Relaxed structures: Si3N4

Biaxial strain was applied to Si3N4 in the (0001) plane. Positive strain is tensile. The atoms and the rest of the lattice relaxed, so that the only stress is the imposed one.

Si3N4 (P31c), +1% biaxial strain in the (0001) plane, relaxed in LDA (SIESTA):
{"group": "P31c", "cell": {"a": 7.806, "c": 5.572}, "sites": [["N", "2a", 0, 0, 0.4903], ["N", "2b", "1/3", "2/3", 0.138], ["N", "6c", 0.005, 0.3198, 0.2357], ["N", "6c", 0.0452, 0.656, 0.4686], ["Si", "6c", 0.0834, 0.5704, 0.1952], ["Si", "6c", 0.0869, 0.2532, 0.4899]]}

Si3N4 (P31c), +2% biaxial strain in the (0001) plane, relaxed in PBEsol (GPAW):
{"group": "P31c", "cell": {"a": 7.945, "c": 5.59}, "sites": [["N", "2a", 0, 0, 0.4894], ["N", "2b", "1/3", "2/3", 0.1424], ["N", "6c", 0.0084, 0.3207, 0.233], ["N", "6c", 0.0453, 0.6555, 0.4703], ["Si", "6c", 0.0844, 0.5701, 0.1959], ["Si", "6c", 0.0881, 0.2529, 0.489]]}

Si3N4 (P31c), +2% biaxial strain in the (0001) plane, relaxed in LDA (SIESTA):
{"group": "P31c", "cell": {"a": 7.883, "c": 5.546}, "sites": [["N", "2a", 0, 0, 0.4901], ["N", "2b", "1/3", "2/3", 0.1399], ["N", "6c", 0.0076, 0.3206, 0.2343], ["N", "6c", 0.0451, 0.6558, 0.4694], ["Si", "6c", 0.0844, 0.5701, 0.1952], ["Si", "6c", 0.088, 0.253, 0.4899]]}

Si3N4 (P31c), +3% biaxial strain in the (0001) plane, relaxed in PBEsol (GPAW):
{"group": "P31c", "cell": {"a": 8.023, "c": 5.561}, "sites": [["N", "2a", 0, 0, 0.0105], ["N", "2b", "1/3", "2/3", 0.357], ["N", "6c", 0.0105, 0.3216, 0.268], ["N", "6c", 0.0457, 0.6555, 0.0289], ["Si", "6c", 0.0854, 0.5699, 0.3043], ["Si", "6c", 0.089, 0.2528, 0.0108]]}

Si3N4 (P31c), +3% biaxial strain in the (0001) plane, relaxed in LDA (SIESTA):
{"group": "P31c", "cell": {"a": 7.96, "c": 5.518}, "sites": [["N", "2a", 0, 0, 0.4903], ["N", "2b", "1/3", "2/3", 0.1403], ["N", "6c", 0.0098, 0.3215, 0.2333], ["N", "6c", 0.0457, 0.6557, 0.4702], ["Si", "6c", 0.0854, 0.5699, 0.1949], ["Si", "6c", 0.0889, 0.2529, 0.4901]]}

Si3N4 (P31c), +3% biaxial strain in the (0001) plane, other dimensions held, relaxed in PBEsol (GPAW):
{"group": "P31c", "cell": {"a": 8.023, "c": 5.656}, "sites": [["N", "2a", 0, 0, 0.0119], ["N", "2b", "1/3", "2/3", 0.3531], ["N", "6c", 0.0104, 0.321, 0.269], ["N", "6c", 0.0453, 0.6551, 0.029], ["Si", "6c", 0.0846, 0.5701, 0.3029], ["Si", "6c", 0.0881, 0.2529, 0.0121]]}

Si3N4 (P31c), +3% biaxial strain in the (0001) plane, other dimensions held, relaxed in LDA (SIESTA):
{"group": "P31c", "cell": {"a": 7.96, "c": 5.602}, "sites": [["N", "2a", 0, 0, 0.4889], ["N", "2b", "1/3", "2/3", 0.1443], ["N", "6c", 0.0097, 0.321, 0.2322], ["N", "6c", 0.0452, 0.6554, 0.4703], ["Si", "6c", 0.0846, 0.5701, 0.1964], ["Si", "6c", 0.0881, 0.2529, 0.4888]]}
